Relaxed structures: HfZrCS

Films of HfZrCS with (11-20) faces were cut to different thicknesses. Each has the bulk's composition, and bare surfaces. Indices refer to the conventional cell of the ordered crystal (R3m). The in-plane lattice was held at the bulk's, and all atoms relaxed.

HfZrCS (R3m), relaxed in r2SCAN+rVV10:
{"group": "R3m", "cell": {"a": 3.378, "c": 18.286}, "sites": [["C", "3a", 0, 0, 0.6055], ["Hf", "3a", 0, 0, 0.9998], ["S", "3a", 0, 0, 0.4313], ["Zr", "3a", 0, 0, 0.1982]]}

The (11-20) surface of HfZrCS (R3m), 5.0 Å film, relaxed in r2SCAN:
12
Lattice="6.415 -0.0048 0 -1.7844 5.589 0 0 0 16.3514" pbc="T T F"
S 4.475 0.581 6.183
Zr 2.034 1.406 6.625
Hf -0.85 2.874 6.565
C -0.45 4.98 6.659
C 0.449 2.181 8.176
S 3.559 3.164 8.176
Zr 1.182 4.576 8.176
Hf 4.506 5.559 8.176
Zr 2.034 1.406 9.726
C -0.45 4.98 9.692
Hf -0.85 2.874 9.786
S 4.475 0.581 10.169

The (11-20) surface of HfZrCS (R3m), 5.0 Å film, relaxed in PBEsol:
12
Lattice="6.3615 -0.0001 0 -1.7656 5.53 0 0 0 16.3514" pbc="T T F"
S 4.43 0.52 6.269
Hf -0.897 2.846 6.604
Zr 2.026 1.432 6.653
C -0.407 4.94 6.653
C 0.475 2.195 8.176
S 3.53 3.117 8.176
Zr 1.195 4.504 8.176
Hf 4.469 5.52 8.176
Zr 2.026 1.432 9.699
Hf -0.897 2.846 9.748
C -0.407 4.94 9.698
S 4.43 0.52 10.082

The (11-20) surface of HfZrCS (R3m), 5.0 Å film, relaxed in r2SCAN+rVV10:
12
Lattice="6.3995 -0.0046 0 -1.78 5.5752 0 0 0 16.3514" pbc="T T F"
S 4.464 0.564 6.199
Zr 2.031 1.412 6.627
Hf -0.857 2.868 6.567
C -0.445 4.971 6.658
C 0.45 2.183 8.176
S 3.552 3.154 8.176
Zr 1.186 4.56 8.176
Hf 4.493 5.549 8.176
Zr 2.031 1.412 9.724
C -0.445 4.971 9.694
Hf -0.857 2.868 9.785
S 4.464 0.564 10.152

The (11-20) surface of HfZrCS (R3m), 6.7 Å film, relaxed in r2SCAN:
16
Lattice="6.415 -0.0048 0 -1.7844 5.589 0 0 0 18.0271" pbc="T T F"
S 4.485 0.525 6.254
Zr 2.052 1.402 6.584
Hf -0.867 2.881 6.611
C -0.42 4.978 6.652
C 0.466 2.208 8.134
S 3.506 3.192 8.073
Hf 6.336 0.003 8.154
Zr 1.178 4.525 8.202
Zr 2.071 1.731 9.826
Hf 5.444 2.797 9.873
C -0.426 5.003 9.893
S 4.398 0.398 9.954
Hf 0.026 0.087 11.416
C 0.472 2.183 11.375
Zr 1.16 4.196 11.443
S 3.593 3.319 11.773

The (11-20) surface of HfZrCS (R3m), 6.7 Å film, relaxed in PBEsol:
16
Lattice="6.3615 -0.0001 0 -1.7656 5.53 0 0 0 18.0271" pbc="T T F"
S 4.428 0.495 6.32
Zr 2.036 1.419 6.609
Hf -0.889 2.843 6.657
C -0.397 4.933 6.652
C 0.492 2.197 8.146
S 3.476 3.15 8.103
Hf 6.281 0.007 8.166
Zr 1.184 4.478 8.199
Zr 2.067 1.713 9.828
S 4.358 0.385 9.924
Hf 5.398 2.772 9.861
C -0.391 4.962 9.881
Hf -0.006 0.078 11.37
C 0.486 2.168 11.375
Zr 1.153 4.184 11.418
S 3.546 3.26 11.707

The (11-20) surface of HfZrCS (R3m), 6.7 Å film, relaxed in r2SCAN+rVV10:
16
Lattice="6.3995 -0.0046 0 -1.78 5.5752 0 0 0 18.0271" pbc="T T F"
S 4.472 0.514 6.264
Zr 2.048 1.406 6.585
Hf -0.868 2.874 6.611
C -0.42 4.968 6.652
C 0.466 2.205 8.135
S 3.498 3.182 8.078
Hf 6.321 0.003 8.158
Zr 1.18 4.515 8.201
Zr 2.07 1.727 9.826
S 4.388 0.394 9.949
Hf 5.431 2.791 9.869
C -0.424 4.992 9.892
Hf 0.022 0.086 11.416
C 0.47 2.18 11.375
Zr 1.158 4.193 11.442
S 3.582 3.302 11.763

The (11-20) surface of HfZrCS (R3m), 8.4 Å film, relaxed in r2SCAN:
20
Lattice="6.415 -0.0048 0 -1.7844 5.589 0 0 0 19.7029" pbc="T T F"
S 4.491 0.537 6.209
Zr 2.046 1.407 6.591
Hf -0.855 2.864 6.577
C -0.424 4.974 6.666
C 0.47 2.202 8.123
S 3.527 3.168 8.105
Zr 1.178 4.535 8.155
Hf 4.557 5.575 8.171
S 4.387 0.419 9.851
Zr 2.038 1.694 9.851
Hf 5.512 2.819 9.851
C -0.434 5.007 9.851
Zr 1.178 4.535 11.548
Hf 4.557 5.575 11.532
C 0.47 2.202 11.58
S 3.527 3.168 11.598
C -0.424 4.974 13.037
Zr 2.046 1.407 13.111
Hf -0.855 2.864 13.126
S 4.491 0.537 13.493

The (11-20) surface of HfZrCS (R3m), 8.4 Å film, relaxed in PBEsol:
20
Lattice="6.3615 -0.0001 0 -1.7656 5.53 0 0 0 19.7029" pbc="T T F"
S 4.436 0.499 6.301
Zr 2.029 1.425 6.622
Hf -0.89 2.829 6.636
C -0.399 4.932 6.678
C 0.493 2.194 8.143
S 3.492 3.126 8.138
Zr 1.187 4.484 8.167
Hf 4.519 5.521 8.19
S 4.35 0.413 9.851
Zr 2.036 1.678 9.851
Hf 5.456 2.793 9.851
C -0.394 4.963 9.851
Zr 1.187 4.484 11.536
Hf 4.519 5.521 11.513
C 0.493 2.194 11.56
S 3.492 3.126 11.565
C -0.399 4.932 13.025
Zr 2.029 1.425 13.081
Hf -0.89 2.829 13.067
S 4.436 0.499 13.401

The (11-20) surface of HfZrCS (R3m), 8.4 Å film, relaxed in r2SCAN+rVV10:
20
Lattice="6.3995 -0.0046 0 -1.78 5.5752 0 0 0 19.7029" pbc="T T F"
S 4.478 0.524 6.226
Zr 2.042 1.411 6.595
Hf -0.86 2.856 6.581
C -0.422 4.963 6.668
C 0.471 2.199 8.125
S 3.519 3.158 8.111
Zr 1.179 4.523 8.157
Hf 4.545 5.562 8.176
S 4.376 0.418 9.851
Zr 2.037 1.691 9.851
Hf 5.497 2.812 9.851
C -0.429 4.996 9.851
Zr 1.179 4.523 11.546
Hf 4.545 5.562 11.527
C 0.471 2.199 11.577
S 3.519 3.158 11.592
C -0.422 4.963 13.035
Zr 2.042 1.411 13.108
Hf -0.86 2.856 13.121
S 4.478 0.524 13.476

The (11-20) surface of HfZrCS (R3m), 10.1 Å film, relaxed in r2SCAN:
24
Lattice="6.415 -0.0048 0 -1.7844 5.589 0 0 0 21.3786" pbc="T T F"
S 4.49 0.534 6.212
Zr 2.046 1.395 6.549
Hf -0.835 2.863 6.569
C -0.424 4.97 6.652
C 0.46 2.203 8.135
S 3.514 3.168 8.064
Zr 1.179 4.531 8.157
Hf 4.564 5.574 8.163
Zr 2.049 1.694 9.807
C -0.425 5.005 9.844
S 4.392 0.41 9.871
Hf -0.894 2.816 9.858
Hf -0.002 0.021 11.521
C 0.467 2.21 11.534
S 3.499 3.204 11.508
Zr 1.156 4.488 11.571
Zr 2.071 1.736 13.222
Hf 5.457 2.78 13.215
C -0.432 4.997 13.244
S 4.406 0.374 13.315
C 0.468 2.176 14.727
Hf 0.057 0.069 14.81
Zr 1.154 4.19 14.83
S 3.598 3.329 15.166

The (11-20) surface of HfZrCS (R3m), 10.1 Å film, relaxed in PBEsol:
24
Lattice="6.3615 -0.0001 0 -1.7656 5.53 0 0 0 21.3786" pbc="T T F"
S 4.431 0.498 6.312
Zr 2.024 1.415 6.589
Hf -0.873 2.828 6.645
C -0.4 4.929 6.672
S 3.482 3.125 8.107
C 0.486 2.194 8.163
Zr 1.184 4.479 8.177
Hf 4.524 5.522 8.192
Zr 2.044 1.679 9.821
S 4.353 0.406 9.878
Hf 5.466 2.779 9.868
C -0.388 4.96 9.855
Hf 6.349 0.014 11.511
C 0.495 2.195 11.524
S 3.47 3.171 11.5
Zr 1.161 4.444 11.558
Zr 2.067 1.714 13.202
Hf 5.407 2.758 13.187
C -0.397 4.959 13.216
S 4.365 0.36 13.271
Hf 0.01 0.063 14.734
C 0.483 2.164 14.707
Zr 1.141 4.18 14.79
S 3.548 3.263 15.067

The (11-20) surface of HfZrCS (R3m), 10.1 Å film, relaxed in r2SCAN+rVV10:
24
Lattice="6.3995 -0.0046 0 -1.78 5.5752 0 0 0 21.3786" pbc="T T F"
S 4.477 0.522 6.229
Zr 2.041 1.399 6.554
Hf -0.84 2.856 6.575
C -0.424 4.96 6.656
C 0.461 2.2 8.139
S 3.506 3.158 8.073
Zr 1.18 4.519 8.161
Hf 4.552 5.561 8.17
Zr 2.047 1.691 9.81
C -0.421 4.994 9.846
S 4.382 0.409 9.873
Hf -0.894 2.808 9.859
Hf -0.004 0.02 11.519
C 0.469 2.206 11.532
S 3.492 3.196 11.506
Zr 1.157 4.479 11.569
Zr 2.07 1.731 13.217
Hf 5.442 2.774 13.208
C -0.429 4.987 13.24
S 4.396 0.37 13.306
C 0.466 2.172 14.723
Hf 0.05 0.068 14.803
Zr 1.151 4.186 14.824
S 3.587 3.31 15.149
